Computed properties of Ba2AuGaF8 (P4mm)

The starting structure is that of BaSnF4 (P4/nmm), with Sn replaced by equal parts of Au and Ga in one ordered arrangement.

Structure relaxed by PBE+D3(BJ) in the program GPAW.

Computing times, on virtual CPUs of a shared server
Method | k-points | One run
PBE+D3(BJ) (GPAW) | 7×7×3 | 2.1 min on 2 CPUs
One run is the wall time to compute the 12-atom cell from scratch, at fixed geometry with those k-points, plus any analysis of its bands, orbitals and charges, which differs between methods.

A machine-learned potential finds that this structure, once disturbed, distorts and gains at least 146 meV per atom. The density of states is a broadened average over interpolated bands, and can be 20% or more from the value at the Fermi level itself.

data_Ba2AuGaF8
_symmetry_space_group_name_H-M 'P4mm'
_symmetry_Int_Tables_number 99
_cell_length_a 4.189
_cell_length_b 4.189
_cell_length_c 11.247
_cell_angle_alpha 90
_cell_angle_beta 90
_cell_angle_gamma 90
loop_
_atom_site_label
_atom_site_fract_x
_atom_site_fract_y
_atom_site_fract_z
F1 0 0.5 0.8649
F2 0 0.5 0.134
F3 0 0.5 0.4947
F4 0 0 0.3004
F5 0.5 0.5 0.6675
Ga1 0 0 0.1298
Ba1 0 0 0.649
Ba2 0.5 0.5 0.3686
Au1 0.5 0.5 0.8974

Property | PBE+D3(BJ)
Formation energy (eV/atom) | −2.633
Volume per atom (Å³) | 16.45
Density of states within 0.4 eV of E_F (states/eV per atom) | 0.14

It has no band gap in PBE+D3(BJ), and the states at the Fermi level are mainly Au d, F p and Ga s.